NiAuGe2 (Pmn21)

NiAuGe2 was derived from IrAuGe2 (Pmn21; itself made from PtSi by substitution) by replacing Ir by Ni.

We optimised the atoms and lattice with plane-wave PBEsol in GPAW, keeping the symmetry. For comparison we relaxed it with the machine-learned potential PET-OMat-S.

Computing times, on virtual CPUs of a shared server
Method | k-points | One run
PBEsol (GPAW) | 10×7×6 | 3 min on 6 CPUs
PET-OMat-S | n/a | under 1 s on 1 CPU
One run is the wall time to compute the 8-atom cell from scratch, at fixed geometry with those k-points, plus any analysis of its bands, orbitals and charges, which differs between methods.

A machine-learned potential finds that this structure, once disturbed, distorts and gains at least 71 meV per atom. The density of states is a broadened average over interpolated bands, and can be 20% or more from the value at the Fermi level itself. The properties listed below are for a state with no moment on Ni.

data_NiAuGe2
_symmetry_space_group_name_H-M 'Pmn21'
_symmetry_Int_Tables_number 31
_cell_length_a 3.826
_cell_length_b 5.214
_cell_length_c 6.57
_cell_angle_alpha 90
_cell_angle_beta 90
_cell_angle_gamma 90
loop_
_atom_site_label
_atom_site_fract_x
_atom_site_fract_y
_atom_site_fract_z
Ge1 0 0.9521 0.4048
Ge2 0 0.5241 0.0987
Ni1 0 0.2489 0.7359
Au1 0 0.7516 0.7605

Formation energy (eV/atom): PBEsol gives −0.096, PET-OMat-S gives −0.051
Volume per atom (Å³): PBEsol gives 16.38, PET-OMat-S gives 17.14
Density of states at E_F (states/eV per atom): PBEsol gives 0.49

It has no band gap in PBEsol.

At 0 K, PET-OMat-S finds it unstable, with imaginary vibration at the zone centre (down to 55i cm⁻¹). Local-orbital PBE in the program CP2K relaxes the crystal into a higher symmetry, or very nearly so.